Crystal record: Pd2Ag2Al (I4/mmm)

The starting structure is a calculated one from the Alexandria database (agm005926352).

Our DFT code relaxed the cell in r2SCAN, with our DFT code's soft PAW datasets, plane waves to 500 eV, Gaussian smearing of 0.1 eV. A copy was also relaxed with PBEsol (our DFT code) and the machine-learned potential PET-OMAD-S.

Computing times, on virtual CPUs of a shared AMD EPYC server
Method | k-points | One run
r2SCAN (our DFT code) | 12×12×12 | 61 s on 1 CPU
r2SCAN (VASP) | 12×12×12 | not given
PBEsol (our DFT code) | 12×12×12 | 38 s on 1 CPU
MS0 (VASP) | 12×12×12 | not given
r2SCAN+SOC (our DFT code) | 12×12×12 | 72 s on 2 CPUs
HSE06 (our DFT code) | 11×11×11 | 35 s on 12 CPUs
HSEsol (our DFT code) | 11×11×11 | 37 s on 12 CPUs
PET-OMAD-S | n/a | under 1 s on 1 CPU
One run is the wall time to compute the 5-atom cell from scratch, at fixed geometry with those k-points, plus any analysis of its bands, orbitals and charges, which differs between methods.

The density of states is a broadened average over interpolated bands, and can be 20% or more from the value at the Fermi level itself.

The crystal is tetragonal (I4/mmm). Its primitive cell in POSCAR format:
Pd2Ag2Al
1.0
0 -2.9097 0
-2.9097 0 0
-1.4548 1.4548 -9.1594
Al Pd Ag
1 2 2
Direct
0 0 0
0.5842 0.4158 0.1683
0.4158 0.5842 0.8317
0.8057 0.1943 0.6113
0.1943 0.8057 0.3887

At 0 K, PBEsol finds no imaginary vibration at the zone centre.

Formation energy (eV/atom): r2SCAN gives −0.501, PBEsol gives −0.488, PET-OMAD-S gives −0.485
Volume per atom (Å³): r2SCAN gives 15.51, PBEsol gives 15.13, PET-OMAD-S gives 15.12
Bulk modulus (GPa): PBEsol gives 148, PET-OMAD-S gives 139
Density of states at E_F (states/eV per atom): r2SCAN gives 0.25, PBEsol gives 0.27
Shear modulus (GPa): PBEsol gives 51, PET-OMAD-S gives 49
Debye temperature from elasticity (K): PBEsol gives 305, PET-OMAD-S gives 299
Highest phonon at Γ (cm⁻¹): PBEsol gives 337, PET-OMAD-S gives 323

It has no band gap in r2SCAN. It has none in HSE06 or HSEsol either.